Trigonal Nb2Os3Sn2 from first principles

This crystal was derived from Nb2Ru3Sn2 (R3m) by replacing Ru by Os.

Method
Structure relaxed by r2SCAN in our DFT code. Relaxed separately: PBEsol (our DFT code), the hybrid B3LYP+SOC (our DFT code) and the machine-learned potential MACE-MPA-0.

Computing times, on virtual CPUs of a shared AMD EPYC server
Method | k-points | One run
r2SCAN (our DFT code) | 9×9×9 | 2.3 min on 1 CPU
r2SCAN (VASP) | 9×9×9 | not given
PBEsol (our DFT code) | 9×9×9 | 89 s on 1 CPU
r2SCAN (our DFT code, second run) | 9×9×9 | 97 s on 1 CPU
mBEEF (VASP) | 9×9×9 | not given
B3LYP+SOC (our DFT code) | 4×4×4 | 4.3 min on 16 CPUs
HSE06 (our DFT code) | 4×4×4 | 2.5 min on 1 CPU
G0W0@HSE06 (VASP) | 4×4×4 | not given
evGW0@r2SCAN (VASP) | 4×4×4 | not given
MACE-MPA-0 | n/a | under 1 s on 1 CPU
One run is the wall time to compute the 7-atom cell from scratch, at fixed geometry with those k-points, plus any analysis of its bands, orbitals and charges, which differs between methods. Semilocal runs correct the energies, forces and stresses of B3LYP+SOC (our DFT code) and HSE06 (our DFT code) for a coarse k-mesh, and a single run's time leaves them out.

B3LYP is a global hybrid with parameters that were fitted to molecules.

Structure
data_Nb2Os3Sn2
_symmetry_space_group_name_H-M 'R3m'
_symmetry_Int_Tables_number 160
_cell_length_a 4.465
_cell_length_b 4.465
_cell_length_c 21.683
_cell_angle_alpha 90
_cell_angle_beta 90
_cell_angle_gamma 120
loop_
_atom_site_label
_atom_site_fract_x
_atom_site_fract_y
_atom_site_fract_z
Nb1 0 0 0.0002
Nb2 0 0 0.4928
Os1 0 0 0.1232
Os2 0 0 0.619
Os3 0 0 0.8715
Sn1 0 0 0.2545
Sn2 0 0 0.742

Properties
Property | Method and value
Band gap (eV) | r2SCAN gives 0.24, PBEsol gives 0.00, B3LYP+SOC gives 0.95
Formation energy (eV/atom) | r2SCAN gives −0.160, PBEsol gives −0.081, MACE-MPA-0 gives −0.012
Volume per atom (Å³) | r2SCAN gives 17.82, PBEsol gives 17.56, B3LYP+SOC gives 18.30, MACE-MPA-0 gives 17.78
Bulk modulus (GPa) | MACE-MPA-0 gives 221
Highest TO phonon at Γ (cm⁻¹) | r2SCAN gives 225, PBEsol gives 222, MACE-MPA-0 gives 193

The self-consistent evGW0@r2SCAN in the program VASP gives a band gap of 0.25 eV.

Stability
At 0 K, r2SCAN finds no imaginary vibration at the zone centre.